Computed properties of B5P2As2Sb (I-4m2)

B5P2As2Sb was built from Ga5P2As2Sb (I-4m2; itself made from GaP by substitution) by replacing Ga by B.

How was it computed?
We optimised the atoms and lattice with plane-wave PBEsol in Quantum ESPRESSO, keeping the symmetry. We then ran the hybrid PBEsol0 (VASP) on the result. For comparison we relaxed it with the machine-learned potential PET-OMAD-S+D3(BJ).

Computing times, on virtual CPUs of a shared server
Method | k-points | One run
PBEsol (Quantum ESPRESSO) | 7×7×7 | 2.2 min on 4 CPUs
SCAN (VASP) | 7×7×7 | not given
PBEsol0 (VASP) | 4×4×4 | not given
PET-OMAD-S+D3(BJ) | n/a | under 1 s on 1 CPU
One run is the wall time to compute the 10-atom cell from scratch, at fixed geometry with those k-points, plus any analysis of its bands, orbitals and charges, which differs between methods.

The formation energy's elemental references include orthorhombic P.

Where are the atoms?
The crystal is tetragonal (I-4m2). Its primitive cell in extended XYZ format, in Å:
10
Lattice="0 -3.3671 0 -3.3671 0 0 1.6836 -1.6836 -11.953" pbc="T T T"
P 0 -1.684 -10.85
P 0 -1.684 -1.103
B 0 -3.367 -7.378
B -1.684 -1.684 -9.766
B -1.684 -1.684 0
B 0 -3.367 -2.187
B -1.684 -1.684 -4.575
As -1.684 -3.367 -3.401
As -1.684 -3.367 -8.552
Sb 0 -1.684 -5.977

What does the calculation predict?
Band gap (eV): PBEsol gives 0.26, PBEsol0 gives 1.66
Formation energy (eV/atom): PBEsol gives −0.037, PET-OMAD-S+D3(BJ) gives −0.063
Volume per atom (Å³): PBEsol gives 13.55, PET-OMAD-S+D3(BJ) gives 13.20
Bulk modulus (GPa): PET-OMAD-S+D3(BJ) gives 142

The PBEsol gap is so narrow that the bands may be crossed or inverted.

What is known of its stability?
At 0 K, PBEsol in the program VASP finds no imaginary vibration at the zone centre.